Relaxed structures: Co2NiCu

In Co2NiCu, every Co atom was replaced by Mn or Ru. Each began in the structure of Co2NiCu, and the atoms and the lattice relaxed within its symmetry.

Ru2NiCu (R3m), held on the lattice of Co2NiCu, relaxed in PBEsol (VASP):
{"group": "R3m", "cell": {"a": 2.459, "c": 24.252}, "sites": [["Cu", "3a", 0, 0, 0.0036], ["Ni", "3a", 0, 0, 0.7479], ["Ru", "3a", 0, 0, 0.2511], ["Ru", "3a", 0, 0, 0.4974]]}
